Relaxed structures: YTaW4

In YTaW4, one Ta atom in 4 was replaced by Zr, Nb or Mo. All runs used one cell of 24 atoms, in which the atoms and the lattice relaxed.

Zr substituting for Ta in YTaW4 (F-43m), 1 in 4, relaxed in PBEsol (VASP):
{"group": "P-43m", "cell": {"a": 7.604}, "sites": [["Ta", "3c", 0, 0.5, 0.5], ["W", "4e", 0.3757, 0.3757, 0.3757], ["W", "12i", 0.1262, 0.1262, 0.3769], ["Y", "4e", 0.2501, 0.2501, 0.7499], ["Zr", "1a", 0, 0, 0]]}

Nb substituting for Ta in YTaW4 (F-43m), 1 in 4, relaxed in PBEsol (VASP):
{"group": "P-43m", "cell": {"a": 7.586}, "sites": [["Nb", "1a", 0, 0, 0], ["Ta", "3c", 0, 0.5, 0.5], ["W", "4e", 0.3751, 0.3751, 0.3751], ["W", "12i", 0.1253, 0.1253, 0.3754], ["Y", "4e", 0.2497, 0.2497, 0.7503]]}

Mo substituting for Ta in YTaW4 (F-43m), 1 in 4, relaxed in PBEsol (VASP):
{"group": "P-43m", "cell": {"a": 7.574}, "sites": [["Mo", "1a", 0, 0, 0], ["Ta", "3c", 0, 0.5, 0.5], ["W", "4e", 0.3747, 0.3747, 0.3747], ["W", "12i", 0.125, 0.125, 0.3748], ["Y", "4e", 0.2492, 0.2492, 0.7508]]}
